Relaxed structures: Ca3CoMnO6

In Ca3CoMnO6, a fraction x of the Co atoms was replaced by Ni. Every composition used one cell of 22 atoms with 2 of these sites, and the atoms and the lattice relaxed.

Ca3CoMnO6 (R-3c), spin-polarized, relaxed in r2SCAN (VASP):
{"group": "R-3c", "cell": {"a": 9.128, "c": 10.503}, "sites": [["Ca", "18e", 0, 0.363, 0.25], ["Co", "6a", 0, 0, 0.25], ["Mn", "6b", 0, 0, 0], ["O", "36f", 0.0244, 0.1777, 0.3914]]}

Ca3CoMnO6 (R-3c), spin-polarized, relaxed in PBEsol (VASP):
{"group": "R-3c", "cell": {"a": 9.064, "c": 10.407}, "sites": [["Ca", "18e", 0, 0.3634, 0.25], ["Co", "6a", 0, 0, 0.25], ["Mn", "6b", 0, 0, 0], ["O", "36f", 0.0243, 0.1783, 0.3905]]}

Ca6CoNiMn2O12 (R32), spin-polarized, not the ground state, relaxed in PBEsol (VASP):
{"group": "R32", "cell": {"a": 9.056, "c": 10.427}, "sites": [["Ca", "9d", 0, 0.3625, 0], ["Ca", "9e", 0, 0.636, 0.5], ["Co", "3b", 0, 0, 0.5], ["Mn", "6c", 0, 0, 0.2512], ["Ni", "3a", 0, 0, 0], ["O", "18f", 0.0257, 0.8468, 0.6398], ["O", "18f", 0.0278, 0.1793, 0.1417]]}

Ca3NiMnO6 (R-3c), spin-polarized, not the ground state, relaxed in r2SCAN (VASP):
{"group": "R-3c", "cell": {"a": 9.125, "c": 10.509}, "sites": [["Ca", "18e", 0, 0.3629, 0.25], ["Mn", "6b", 0, 0, 0], ["Ni", "6a", 0, 0, 0.25], ["O", "36f", 0.03, 0.1796, 0.3914]]}

Ca3NiMnO6 (R-3c), spin-polarized, not the ground state, relaxed in PBEsol (VASP):
{"group": "R-3c", "cell": {"a": 9.049, "c": 10.445}, "sites": [["Ca", "18e", 0, 0.363, 0.25], ["Mn", "6b", 0, 0, 0], ["Ni", "6a", 0, 0, 0.25], ["O", "36f", 0.0292, 0.1799, 0.391]]}
